Relaxed structures: NiCu3

The amount of Au in NiCu3 was varied, by putting it in place of one Cu atom (site 3 of 4) in cells of 32 and 8 atoms. In each cell the atoms and the lattice relaxed.

Au substituting for Cu (site 3 of 4) in NiCu3 (R-3m), 4.17% Au, relaxed in r2SCAN:
{"group": "R3m", "cell": {"a": 5.043, "c": 49.481}, "sites": [["Au", "3a", 0, 0, 0.8754], ["Cu", "3a", 0, 0, 0.0004], ["Cu", "3a", 0, 0, 0.1234], ["Cu", "3a", 0, 0, 0.2517], ["Cu", "3a", 0, 0, 0.4993], ["Cu", "3a", 0, 0, 0.7486], ["Cu", "9b", 0.0001, 0.5, 0.8755], ["Cu", "9b", 0.0002, 0.5001, 0.0005], ["Cu", "9b", 0.0009, 0.5005, 0.1237], ["Cu", "9b", 0.0043, 0.5022, 0.2526], ["Cu", "9b", 0.1668, 0.3335, 0.0819], ["Cu", "9b", 0.169, 0.3379, 0.8316], ["Ni", "3a", 0, 0, 0.3746], ["Ni", "3a", 0, 0, 0.6265], ["Ni", "9b", 0, 0.5, 0.3746], ["Ni", "9b", 0.1671, 0.3343, 0.9596]]}

Au substituting for Cu (site 3 of 4) in NiCu3 (R-3m), 4.17% Au, relaxed in PBEsol:
{"group": "R3m", "cell": {"a": 5.026, "c": 49.317}, "sites": [["Au", "3a", 0, 0, 0.6246], ["Cu", "3a", 0, 0, 0.0006], ["Cu", "3a", 0, 0, 0.2483], ["Cu", "3a", 0, 0, 0.3765], ["Cu", "3a", 0, 0, 0.4996], ["Cu", "3a", 0, 0, 0.7513], ["Cu", "9b", 0.0001, 0.5001, 0.7514], ["Cu", "9b", 0.0044, 0.5022, 0.0016], ["Cu", "9b", 0.1667, 0.3334, 0.9578], ["Cu", "9b", 0.1667, 0.3335, 0.8329], ["Cu", "9b", 0.1671, 0.3343, 0.7096], ["Cu", "9b", 0.1687, 0.3374, 0.5808], ["Ni", "3a", 0, 0, 0.1254], ["Ni", "3a", 0, 0, 0.8736], ["Ni", "9b", 0.0009, 0.5004, 0.8737], ["Ni", "9b", 0.1667, 0.3333, 0.4588]]}

Au substituting for Cu (site 3 of 4) in NiCu3 (R-3m), 16.7% Au, relaxed in r2SCAN:
8
Lattice="-2.6089 0 0 1.3045 -2.2594 0 1.3045 0.7531 16.5354" pbc="T T T"
Cu 0 0 0.077
Ni -1.304 -0.753 2.047
Cu 0 -1.506 4.012
Cu 0 0 6.025
Cu -1.304 -0.753 8.022
Au 0 -1.506 10.36
Cu 0 0 12.689
Ni 1.304 -0.753 14.642

Au substituting for Cu (site 3 of 4) in NiCu3 (R-3m), 16.7% Au, relaxed in PBEsol:
8
Lattice="-2.5973 0 0 1.2986 -2.2493 0 1.2986 0.7498 16.4608" pbc="T T T"
Cu 0 0 0.072
Ni -1.299 -0.75 2.039
Cu 0 -1.5 4
Cu 0 0 6.007
Cu -1.299 -0.75 8.001
Au 0 -1.5 10.312
Cu 0 0 12.615
Ni 1.299 -0.75 14.566
